Trigonal GaAl5As5Sb from first principles

The starting structure is that of AlAs (F-43m), with 1/6 of the As replaced by Sb and 1/6 of the Al replaced by Ga in one ordered arrangement.

The geometry is from r2SCAN (our DFT code, 500 eV cutoff) under symmetry constraints. Single-point runs followed with the hybrid HSE06 (our DFT code).

Computing times, on virtual CPUs of a shared AMD EPYC server
Method | k-points | One run
r2SCAN (our DFT code) | 9×9×2 | 77 s on 1 CPU
r2SCAN (VASP) | 9×9×2 | not given
SCAN (VASP) | 9×9×2 | not given
mBEEF (VASP) | 9×9×2 | not given
HISS (our DFT code) | 5×5×1 | 70 s on 2 CPUs
HSE06 (our DFT code) | 9×9×2 | 3 min on 8 CPUs
One run is the wall time to compute the 12-atom cell from scratch, at fixed geometry with those k-points, plus any analysis of its bands, orbitals and charges, which differs between methods.

Spin-orbit coupling is left out of the properties listed below, though the crystal holds Sb. For the thermal conductivity, force constants were fitted to randomly displaced supercells, with k-meshes of their own, for the phonons' Boltzmann equation with three-phonon, four-phonon and isotope scattering. The crystal is perfect, ordered and at its 0 K volume, and conduction and scattering by electrons are left out. With r2SCAN or PBEsol, half of about 90 measured crystals came within a fifth and nine in ten within a factor of 2, not counting the softest and most anharmonic, for which no value is given. A random alloy can conduct several times less than an ordered one, and tens of times less if its masses differ widely. A learned potential lacks long-range dipole forces, and is typically 10 to 25% from DFT.

Property | Method and value
Band gap (eV) | r2SCAN gives 0.60, HSE06 gives 0.95
Formation energy (eV/atom) | r2SCAN gives −0.524
Volume per atom (Å³) | r2SCAN gives 23.89
Mean lattice thermal conductivity at 300 K (W/(m K)) | r2SCAN gives 36.2

In r2SCAN the gap is direct; the valence edge is mainly Sb p; the conduction edge is mainly Ga s and As s. OptB88-vdW in the program VASP disagrees on the band gap, giving 0.16 eV. PBEsol in our DFT code disagrees on the band gap, giving 0.16 eV.

At 0 K, r2SCAN finds no imaginary vibration at the zone centre.

The crystal is trigonal (P3m1). Its primitive cell in POSCAR format:
GaAl5As5Sb
1.0
4.0717 0 0
-2.0359 3.5262 0
0 0 19.9653
Al Ga As Sb
5 1 5 1
Direct
0 0 0.0054
0.6667 0.3333 0.8426
0 0 0.4946
0.6667 0.3333 0.3317
0.3333 0.6667 0.1686
0.3333 0.6667 0.658
0.6667 0.3333 0.9657
0 0 0.6178
0.6667 0.3333 0.455
0.3333 0.6667 0.2918
0 0 0.1287
0.3333 0.6667 0.7901